Computed properties of NiAgCu2 (P-3m1)

The starting structure is that of Cu (P6_3/mmc), with 1/4 of the Cu replaced by Ag and 1/4 of the Cu replaced by Ni in one ordered arrangement.

Method
We optimised the atoms and lattice with plane-wave PBE in Quantum ESPRESSO, keeping the symmetry. For comparison we relaxed it with the machine-learned potential MACE-MPA-0.

Computing times, on virtual CPUs of a shared server
Method | k-points | One run
PBE (Quantum ESPRESSO) | 17×17×5 | 2.3 min on 8 CPUs
MACE-MPA-0 | n/a | under 1 s on 1 CPU
One run is the wall time to compute the 4-atom cell from scratch, at fixed geometry with those k-points, plus any analysis of its bands, orbitals and charges, which differs between methods.

The density of states is a broadened average over interpolated bands, and can be 20% or more from the value at the Fermi level itself. The properties listed below are for a state with no moment on Ni. The Fermi velocity is from interpolated bands, which at times puts it 10 to 20% too low.

Structure
The crystal is trigonal (P-3m1). Its primitive cell in fractional coordinates:
a, b, c = 2.671, 2.671, 8.565 Å; α, β, γ = 90°, 90°, 120°
Ni 0 0 0.5
Cu 0.3333 0.6667 0.2694
Cu 0.6667 0.3333 0.7306
Ag 0 0 0

Stability
At 0 K, PBE in the program GPAW finds no imaginary vibration at the zone centre. In PBE it is unstable against its elements.

Properties
Property | PBE | MACE-MPA-0
Formation energy (eV/atom) | 0.135 | 0.143
Volume per atom (Å³) | 13.23 | 13.40
Bulk modulus (GPa) | n/a | 118
Density of states at E_F (states/eV per atom) | 0.58 | n/a
Highest phonon at Γ (cm⁻¹) | n/a | 244
Mean Fermi velocity (10⁵ m/s) | 5.0 | n/a

It has no band gap in PBE, and the states at the Fermi level are mainly Ni d.